Computed properties of InAl3P3Sb (R3m)

The starting structure is that of AlP (F-43m), with 1/4 of the P replaced by Sb and 1/4 of the Al replaced by In in one ordered arrangement.

How was it computed?
HSE06: hybrid DFT (our DFT code), gave the structure
r2SCAN: meta-GGA DFT (our DFT code), relaxed for itself
PET-OMAD-S: machine-learned potential, relaxed for itself

Computing times, on virtual CPUs of a shared AMD EPYC server
Method | k-points | One run
HSE06 (our DFT code) | 8×8×8 | 95 s on 8 CPUs
HSE06 (VASP) | 4×4×4 | not given
r2SCAN (our DFT code) | 8×8×8 | 1.8 min on 1 CPU
r2SCAN+D3(BJ) (VASP) | 8×8×8 | not given
HSEsol (VASP) | 4×4×4 | not given
PET-OMAD-S | n/a | under 1 s on 1 CPU
One run is the wall time to compute the 8-atom cell from scratch, at fixed geometry with those k-points, plus any analysis of its bands, orbitals and charges, which differs between methods. Semilocal runs correct the energies, forces and stresses of HSE06 (VASP) for a coarse k-mesh, and a single run's time leaves them out.

Spin-orbit coupling is left out of the properties listed below, though the crystal holds Sb. The formation energy's elemental references include orthorhombic P.

Where are the atoms?
The crystal is trigonal (R3m). Its primitive cell in POSCAR format:
InAl3P3Sb
1.0
2.0314 -3.5185 0
-2.0314 -3.5185 0
2.0314 -1.1728 -13.3239
Al P In Sb
3 3 1 1
Direct
0.0123 0.9938 0.9815
0.4993 0.2504 0.7511
0.4931 0.7534 0.2603
0.1309 0.9346 0.8037
0.6173 0.1913 0.574
0.1247 0.4376 0.3129
0.9965 0.5017 0.5052
0.6258 0.6871 0.0613

What does the calculation predict?
Band gap (eV): HSE06 gives 1.10, r2SCAN gives 0.81
Formation energy (eV/atom): HSE06 gives −0.461, r2SCAN gives −0.472, PET-OMAD-S gives −0.314
Volume per atom (Å³): HSE06 gives 23.81, r2SCAN gives 23.87, PET-OMAD-S gives 23.61
Bulk modulus (GPa): PET-OMAD-S gives 68

In HSE06 the gap is indirect; the valence edge is mainly Sb p. PBEsol in our DFT code disagrees on the band gap, giving 0.42 eV. LDA in the program VASP disagrees on the band gap, giving 0.46 eV.

What is known of its stability?
At 0 K, PBEsol in our DFT code finds no imaginary vibration at the zone centre.